Computed properties of Co3AuN (P-4m2)

This crystal was derived from Mn3AuN (Pm-3m) by replacing Mn by Co.

How was it computed?
Structure relaxed by PBEsol in the program VASP. Relaxed separately: the machine-learned potential SevenNet-0.

Computing times, on virtual CPUs of a shared Intel Xeon server
Method | k-points | One run
PBEsol (VASP) | 8×8×4 | not given
r2SCAN (GPAW) | 8×8×4 | 12 min on 8 CPUs
MGGAC (VASP) | 8×8×4 | not given
SevenNet-0 | n/a | under 1 s on 1 CPU
PBEsol+DMFT (w2dynamics) | 16×16×16 | not given
One run is the wall time to compute the 10-atom cell from scratch, at fixed geometry with those k-points, plus any analysis of its bands, orbitals and charges, which differs between methods. DMFT's k-points and times are for primitive cells, which can have fewer atoms, and one run covers its bands and all the iterations of its loop.

The relaxed crystal lies within 0.1 Å of the higher symmetry Pm-3m. In a test of crystals so near a higher symmetry, about one in twenty had stopped over 1 meV per atom short of its minimum. The density of states is a broadened average over interpolated bands, and can be 20% or more from the value at the Fermi level itself. Bulk Co3AuN was computed with one antiparallel order, which can lower its symmetry. At its relaxed geometry under PBEsol, the parallel order ends about 110 meV per magnetic atom lower, so the moment, gap and stability given are not the ground state's. A review of the runs doubts the density of states from PBEsol (VASP) and MGGAC (VASP), as the average over energy may be far from the value at the Fermi level itself, and can even change the other way.

Where are the atoms?
The crystal is tetragonal (P-4m2). Its 10-atom cell in JSON:
{"lattice_angstrom": [[-2.6573, 0.0, 2.6573], [-2.6573, 0.0, -2.6573], [0.0, -7.5687, 0.0]], "species": ["N", "N", "Co", "Co", "Co", "Co", "Co", "Co", "Au", "Au"], "fractional": [[0.5, 0.5, 0.25], [0.5, 0.5, 0.75], [0.0, 0.5, 0.2453], [0.5, 0.0, 0.2547], [0.5, 0.5, 0.0], [0.0, 0.5, 0.7453], [0.5, 0.0, 0.7547], [0.5, 0.5, 0.5], [0.0, 0.0, 0.0], [0.0, 0.0, 0.5]]}

What is known of its stability?
At 0 K, SevenNet-0 finds no imaginary vibration in a supercell of 40 atoms.

What does the calculation predict?
Property | PBEsol | SevenNet-0
Formation energy (eV/atom) | 0.010 | 0.107
Volume per atom (Å³) | 10.69 | 11.05
Bulk modulus (GPa) | n/a | 142
Density of states within 0.4 eV of E_F (states/eV per atom) | 1.56 | n/a

It has no band gap in PBEsol, and the states at the Fermi level are mainly Co d. MGGAC in the program VASP disagrees on the density of states within 0.4 eV of E_F, giving 0.90 states/eV per atom. r2SCAN in the program GPAW disagrees on the density of states within 0.4 eV of E_F, giving 0.99 states/eV per atom. PBEsol in the program GPAW has no result, as it didn't converge within the allowed steps. The hybrid HSE06 in the program VASP has no result, as it failed a test of convergence. Dynamical mean-field theory (PBEsol+DMFT in w2dynamics; U = 8.1 eV and J = 0.88 eV on Co d; a static U of 6 eV on N p) describes the paramagnet at 600 K. Such results depend on U and J, and some true Mott insulators stay metals. The paramagnet is a metal whose quasiparticles are damped, so its mass enhancement is rough. It has a mass enhancement of 2.9 and unscreened d moments of up to 0.9 μB.